Relaxed structures: SrPdSb

In SrPdSb, every Pd atom was replaced by Co or Pt. Each began in the structure of SrPdSb, and the atoms and the lattice relaxed within its symmetry.

SrPdSb (P63/mmc), relaxed in PBEsol (our DFT code):
{"group": "P6_3/mmc", "cell": {"a": 4.509, "c": 8.999}, "sites": [["Pd", "2c", "1/3", "2/3", 0.25], ["Sb", "2d", "1/3", "2/3", 0.75], ["Sr", "2a", 0, 0, 0]]}

SrPdSb (P63/mmc), relaxed in OFR2 (VASP):
{"group": "P6_3/mmc", "cell": {"a": 4.509, "c": 9.069}, "sites": [["Pd", "2c", "1/3", "2/3", 0.25], ["Sb", "2d", "1/3", "2/3", 0.75], ["Sr", "2a", 0, 0, 0]]}

SrCoSb (P63/mmc), relaxed in r2SCAN (our DFT code) (doubtful: the run may have ended in a false, metastable or unconverged electronic or spin state):
{"group": "P6_3/mmc", "cell": {"a": 4.298, "c": 9.419}, "sites": [["Co", "2c", "1/3", "2/3", 0.25], ["Sb", "2d", "1/3", "2/3", 0.75], ["Sr", "2a", 0, 0, 0]]}

SrCoSb (P63/mmc), relaxed in OFR2 (VASP):
{"group": "P6_3/mmc", "cell": {"a": 4.269, "c": 9.292}, "sites": [["Co", "2c", "1/3", "2/3", 0.25], ["Sb", "2d", "1/3", "2/3", 0.75], ["Sr", "2a", 0, 0, 0]]}

SrCoSb (P63/mmc), relaxed in HSE06 (our DFT code) (doubtful: the run may have ended in a false, metastable or unconverged electronic or spin state):
{"group": "P6_3/mmc", "cell": {"a": 4.281, "c": 9.338}, "sites": [["Co", "2c", "1/3", "2/3", 0.25], ["Sb", "2d", "1/3", "2/3", 0.75], ["Sr", "2a", 0, 0, 0]]}

SrPtSb (P63/mmc), relaxed in PBEsol (our DFT code):
{"group": "P6_3/mmc", "cell": {"a": 4.497, "c": 9.009}, "sites": [["Pt", "2c", "1/3", "2/3", 0.25], ["Sb", "2d", "1/3", "2/3", 0.75], ["Sr", "2a", 0, 0, 0]]}

SrPtSb (P63/mmc), relaxed in r2SCAN (our DFT code):
{"group": "P6_3/mmc", "cell": {"a": 4.517, "c": 9.21}, "sites": [["Pt", "2c", "1/3", "2/3", 0.25], ["Sb", "2d", "1/3", "2/3", 0.75], ["Sr", "2a", 0, 0, 0]]}

SrPtSb (P63/mmc), relaxed in OFR2 (VASP):
{"group": "P6_3/mmc", "cell": {"a": 4.497, "c": 9.061}, "sites": [["Pt", "2c", "1/3", "2/3", 0.25], ["Sb", "2d", "1/3", "2/3", 0.75], ["Sr", "2a", 0, 0, 0]]}

SrPtSb (P63/mmc), relaxed in HSE06 (our DFT code):
{"group": "P6_3/mmc", "cell": {"a": 4.485, "c": 9.426}, "sites": [["Pt", "2c", "1/3", "2/3", 0.25], ["Sb", "2d", "1/3", "2/3", 0.75], ["Sr", "2a", 0, 0, 0]]}

SrCoSb (P63/mmc), held on the lattice of SrPdSb, spin-polarized, relaxed in PBEsol (our DFT code):
{"group": "P6_3/mmc", "cell": {"a": 4.509, "c": 8.999}, "sites": [["Co", "2c", "1/3", "2/3", 0.25], ["Sb", "2d", "1/3", "2/3", 0.75], ["Sr", "2a", 0, 0, 0]]}

SrCoSb (P63/mmc), held on the lattice of SrPdSb, spin-polarized, relaxed in r2SCAN (our DFT code) (doubtful):
{"group": "P6_3/mmc", "cell": {"a": 4.538, "c": 9.21}, "sites": [["Co", "2c", "1/3", "2/3", 0.25], ["Sb", "2d", "1/3", "2/3", 0.75], ["Sr", "2a", 0, 0, 0]]}

SrCoSb (P63/mmc), held on the lattice of SrPdSb, spin-polarized, relaxed in HSE06 (our DFT code) (doubtful):
{"group": "P6_3/mmc", "cell": {"a": 4.515, "c": 9.355}, "sites": [["Co", "2c", "1/3", "2/3", 0.25], ["Sb", "2d", "1/3", "2/3", 0.75], ["Sr", "2a", 0, 0, 0]]}
